Ni3HgGa2 (P4/mmm)

This crystal was modelled from Ni3ZnAl2 (P4/mmm) by replacing Zn by Hg, then replacing Al by Ga.

We optimised the atoms and lattice with plane-wave r2SCAN in VASP, keeping the symmetry. For comparison we relaxed it with PBEsol (VASP) and the machine-learned potential SevenNet-0.

Computing times, on virtual CPUs of a shared Intel Xeon server
Method | k-points | One run
r2SCAN (VASP) | 13×13×4 | not given
r2SCAN (GPAW) | 13×13×4 | 1.7 min on 8 CPUs
PBEsol (VASP) | 13×13×4 | not given
v2-sregTM (VASP) | 13×13×4 | not given
SevenNet-0 | n/a | under 1 s on 1 CPU
One run is the wall time to compute the 6-atom cell from scratch, at fixed geometry with those k-points, plus any analysis of its bands, orbitals and charges, which differs between methods.

The properties listed below are for a state with no moment on Ni. The density of states is a broadened average over interpolated bands, and can be 20% or more from the value at the Fermi level itself. The k-mesh alone can make changes of about 3% in the density of states, so its trend here is hardly resolved.

The crystal is tetragonal (P4/mmm). Its primitive cell in JSON:
{"lattice_angstrom": [[2.9179, 0.0, 0.0], [0.0, 2.9179, 0.0], [0.0, 0.0, 9.2134]], "species": ["Ga", "Ga", "Ni", "Ni", "Ni", "Hg"], "fractional": [[0.5, 0.5, 0.1548], [0.5, 0.5, 0.8452], [0.0, 0.0, 0.0], [0.0, 0.0, 0.2944], [0.0, 0.0, 0.7056], [0.5, 0.5, 0.5]]}

Method | Formation energy (eV/atom) | Volume per atom (Å³) | Density of states within 0.4 eV of E_F (states/eV per atom)
r2SCAN | −0.202 | 13.07 | 0.47
PBEsol | −0.271 | 12.91 | 0.49
SevenNet-0 | −0.229 | 13.44 | n/a

It has no band gap in r2SCAN, and the states at the Fermi level are mainly Ni d.

At 0 K, SevenNet-0 finds almost no stiffness against one strain.